Relaxed structures: InGa2Al3P6

One point defect at a time was put into InGa2Al3P6: Ga-on-P antisite (next to 4 Ga); Ga vacancy (site 2 of 2); Al-on-In antisite. The perfect cell has 48 atoms. Its lattice was held, and the atoms relaxed.

A neutral Ga-on-P antisite (next to 4 Ga) in InGa2Al3P6 (P3m1), 48-atom cell, spin-polarized, relaxed in r2SCAN:
{"group": "P3m1", "cell": {"a": 7.81, "c": 19.333}, "sites": [["Al", "1a", 0, 0, 0.4964], ["Al", "1b", "1/3", "2/3", 0.0061], ["Al", "1b", "1/3", "2/3", 0.6607], ["Al", "3d", 0.0013, 0.5007, 0.4986], ["Al", "3d", 0.3326, 0.1663, 0.66], ["Al", "3d", 0.3357, 0.1678, 0.0048], ["Ga", "1a", 0, 0, 0.1655], ["Ga", "1a", 0, 0, 0.2885], ["Ga", "1b", "1/3", "2/3", 0.3338], ["Ga", "3d", 0.3421, 0.171, 0.3373], ["Ga", "3d", 0.501, 0.0019, 0.1689], ["In", "1a", 0, 0, 0.8355], ["In", "3d", 0, 0.5, 0.8343], ["P", "1a", 0, 0, 0.6195], ["P", "1a", 0, 0, 0.9666], ["P", "1b", "1/3", "2/3", 0.1296], ["P", "1b", "1/3", "2/3", 0.4568], ["P", "1b", "1/3", "2/3", 0.7819], ["P", "3d", 0.0001, 0.5, 0.2926], ["P", "3d", 0.0007, 0.5004, 0.6211], ["P", "3d", 0.0012, 0.5006, 0.9654], ["P", "3d", 0.3325, 0.1663, 0.7817], ["P", "3d", 0.3361, 0.168, 0.1269], ["P", "3d", 0.3368, 0.1684, 0.4589]]}

A neutral Ga-on-P antisite (next to 4 Ga) in InGa2Al3P6 (P3m1), 48-atom cell, spin-polarized, relaxed in PBEsol:
{"group": "P3m1", "cell": {"a": 7.792, "c": 19.272}, "sites": [["Al", "1a", 0, 0, 0.4957], ["Al", "1b", "1/3", "2/3", 0.0063], ["Al", "1b", "1/3", "2/3", 0.6606], ["Al", "3d", 0.0016, 0.5008, 0.4985], ["Al", "3d", 0.3323, 0.1661, 0.6598], ["Al", "3d", 0.3363, 0.1681, 0.0048], ["Ga", "1a", 0, 0, 0.1655], ["Ga", "1a", 0, 0, 0.2883], ["Ga", "1b", "1/3", "2/3", 0.3334], ["Ga", "3d", 0.3413, 0.1706, 0.3371], ["Ga", "3d", 0.501, 0.002, 0.1689], ["In", "1a", 0, 0, 0.8363], ["In", "3d", 0.5, 0, 0.8345], ["P", "1a", 0, 0, 0.6191], ["P", "1a", 0, 0, 0.967], ["P", "1b", "1/3", "2/3", 0.1299], ["P", "1b", "1/3", "2/3", 0.4565], ["P", "1b", "1/3", "2/3", 0.7821], ["P", "3d", 0.0007, 0.5004, 0.6212], ["P", "3d", 0.0015, 0.5007, 0.9652], ["P", "3d", 0.3321, 0.166, 0.7819], ["P", "3d", 0.3361, 0.1681, 0.127], ["P", "3d", 0.3373, 0.1686, 0.4588], ["P", "3d", 0.5001, 0.0001, 0.2926]]}

A neutral Ga vacancy (site 2 of 2) in InGa2Al3P6 (P3m1), 48-atom cell, spin-polarized, relaxed in r2SCAN:
{"group": "P3m1", "cell": {"a": 7.81, "c": 19.333}, "sites": [["Al", "1a", 0, 0, 0.4956], ["Al", "1b", "1/3", "2/3", 0.0079], ["Al", "1b", "1/3", "2/3", 0.6582], ["Al", "3d", 0.333, 0.1665, 0.0073], ["Al", "3d", 0.3335, 0.1667, 0.6585], ["Al", "3d", 0.5011, 0.0022, 0.4942], ["Ga", "1a", 0, 0, 0.1708], ["Ga", "3d", 0.3351, 0.1676, 0.3324], ["Ga", "3d", 0.5005, 0.001, 0.173], ["In", "1a", 0, 0, 0.8348], ["In", "3d", 0.0003, 0.5002, 0.8354], ["P", "1a", 0, 0, 0.2932], ["P", "1a", 0, 0, 0.6191], ["P", "1a", 0, 0, 0.9666], ["P", "1b", "1/3", "2/3", 0.1308], ["P", "1b", "1/3", "2/3", 0.4591], ["P", "1b", "1/3", "2/3", 0.7809], ["P", "3d", 0.0001, 0.5001, 0.6185], ["P", "3d", 0.0001, 0.5001, 0.967], ["P", "3d", 0.0023, 0.5012, 0.2943], ["P", "3d", 0.3325, 0.1662, 0.4554], ["P", "3d", 0.3332, 0.1666, 0.1302], ["P", "3d", 0.3338, 0.1669, 0.7811]]}

A neutral Ga vacancy (site 2 of 2) in InGa2Al3P6 (P3m1), 48-atom cell, spin-polarized, relaxed in PBEsol:
{"group": "P3m1", "cell": {"a": 7.792, "c": 19.272}, "sites": [["Al", "1a", 0, 0, 0.0081], ["Al", "1a", 0, 0, 0.658], ["Al", "1c", "2/3", "1/3", 0.495], ["Al", "3d", 0.0006, 0.5003, 0.6575], ["Al", "3d", 0.1645, 0.329, 0.4928], ["Al", "3d", 0.5002, 0.0003, 0.0078], ["Ga", "1c", "2/3", "1/3", 0.1715], ["Ga", "3d", 0.0022, 0.5011, 0.333], ["Ga", "3d", 0.1668, 0.3337, 0.1741], ["In", "1c", "2/3", "1/3", 0.8348], ["In", "3d", 0.1667, 0.3333, 0.8357], ["P", "1a", 0, 0, 0.1314], ["P", "1a", 0, 0, 0.4499], ["P", "1a", 0, 0, 0.7813], ["P", "1c", "2/3", "1/3", 0.2939], ["P", "1c", "2/3", "1/3", 0.6189], ["P", "1c", "2/3", "1/3", 0.9667], ["P", "3d", 0.0003, 0.5001, 0.1312], ["P", "3d", 0.0007, 0.5003, 0.7809], ["P", "3d", 0.1632, 0.3264, 0.296], ["P", "3d", 0.1661, 0.3323, 0.6176], ["P", "3d", 0.1667, 0.3333, 0.9672], ["P", "3d", 0.5001, 0.0002, 0.4558]]}

A neutral Al-on-In antisite in InGa2Al3P6 (P3m1), 48-atom cell, relaxed in r2SCAN:
{"group": "P3m1", "cell": {"a": 7.81, "c": 19.333}, "sites": [["Al", "1b", "1/3", "2/3", 0.4965], ["Al", "1b", "1/3", "2/3", 0.8327], ["Al", "1c", "2/3", "1/3", 0.006], ["Al", "1c", "2/3", "1/3", 0.6601], ["Al", "3d", 0.1678, 0.3355, 0.662], ["Al", "3d", 0.1683, 0.3365, 0.0044], ["Al", "3d", 0.3328, 0.1664, 0.4975], ["Ga", "1b", "1/3", "2/3", 0.1702], ["Ga", "1c", "2/3", "1/3", 0.3334], ["Ga", "3d", 0.1665, 0.3329, 0.3334], ["Ga", "3d", 0.333, 0.1665, 0.1693], ["In", "3d", 0.333, 0.1665, 0.8347], ["P", "1b", "1/3", "2/3", 0.2931], ["P", "1b", "1/3", "2/3", 0.6198], ["P", "1b", "1/3", "2/3", 0.9585], ["P", "1c", "2/3", "1/3", 0.1291], ["P", "1c", "2/3", "1/3", 0.457], ["P", "1c", "2/3", "1/3", 0.7818], ["P", "3d", 0.1665, 0.333, 0.4565], ["P", "3d", 0.1674, 0.3348, 0.1282], ["P", "3d", 0.1744, 0.3488, 0.7851], ["P", "3d", 0.3319, 0.166, 0.6212], ["P", "3d", 0.3332, 0.1666, 0.2925], ["P", "3d", 0.3333, 0.1667, 0.9665]]}

A neutral Al-on-In antisite in InGa2Al3P6 (P3m1), 48-atom cell, relaxed in PBEsol:
{"group": "P3m1", "cell": {"a": 7.792, "c": 19.272}, "sites": [["Al", "1b", "1/3", "2/3", 0.4963], ["Al", "1b", "1/3", "2/3", 0.833], ["Al", "1c", "2/3", "1/3", 0.0059], ["Al", "1c", "2/3", "1/3", 0.66], ["Al", "3d", 0.1678, 0.3355, 0.662], ["Al", "3d", 0.1683, 0.3366, 0.0045], ["Al", "3d", 0.3328, 0.1664, 0.4974], ["Ga", "1b", "1/3", "2/3", 0.1702], ["Ga", "1c", "2/3", "1/3", 0.3333], ["Ga", "3d", 0.1664, 0.3328, 0.3332], ["Ga", "3d", 0.333, 0.1665, 0.1692], ["In", "3d", 0.3329, 0.1665, 0.8348], ["P", "1b", "1/3", "2/3", 0.2932], ["P", "1b", "1/3", "2/3", 0.6198], ["P", "1b", "1/3", "2/3", 0.9586], ["P", "1c", "2/3", "1/3", 0.1292], ["P", "1c", "2/3", "1/3", 0.4569], ["P", "1c", "2/3", "1/3", 0.7821], ["P", "3d", 0.1665, 0.3329, 0.4564], ["P", "3d", 0.1674, 0.3348, 0.1284], ["P", "3d", 0.1743, 0.3485, 0.7853], ["P", "3d", 0.3318, 0.1659, 0.6212], ["P", "3d", 0.3332, 0.1666, 0.9664], ["P", "3d", 0.3333, 0.1666, 0.2925]]}
